Computed properties of Mn6RuPtC2 (P4/mmm)

This crystal was modelled from Mn6RuPtN2 (P4/mmm; itself made from Mn3IrN by substitution) by replacing N by C.

Method
Structure relaxed by PBEsol in the program VASP. Relaxed separately: the machine-learned potential SevenNet-l3i5.

Computing times, on virtual CPUs of a shared server
Method | k-points | One run
PBEsol (VASP) | 9×9×5 | 3.3 min on 12 CPUs
revTPSS (VASP) | 9×9×5 | 21 min on 12 CPUs
SevenNet-l3i5 | n/a | under 1 s on 1 CPU
One run is the wall time to compute the 10-atom cell from scratch, at fixed geometry with those k-points, plus any analysis of its bands, orbitals and charges, which differs between methods.

The formation energy's elemental references include diamond-cubic C and antiferromagnetic fcc Mn. Bulk Mn6RuPtC2 was computed with parallel spins. At its relaxed geometry under PBEsol, one antiparallel start ends within 15 meV per magnetic atom, so the true order is left open.

Structure
The crystal is tetragonal, P4/mmm (No. 123), with a = 3.751 Å, c = 7.724 Å. Its sites are C 2h (1/2, 1/2, 0.250); Mn 1c (1/2, 1/2, 0), 4i (0, 1/2, 0.229), 1d (1/2, 1/2, 1/2); Ru 1a (0, 0, 0); Pt 1b (0, 0, 1/2).

Properties
Property | Method and value
Formation energy (eV/atom) | SevenNet-l3i5 gives −0.088
Volume per atom (Å³) | SevenNet-l3i5 gives 11.77
Bulk modulus (GPa) | SevenNet-l3i5 gives 179

Stability
At 0 K, SevenNet-l3i5 finds it unstable, with imaginary vibration in a supercell of 40 atoms (down to 121i cm⁻¹).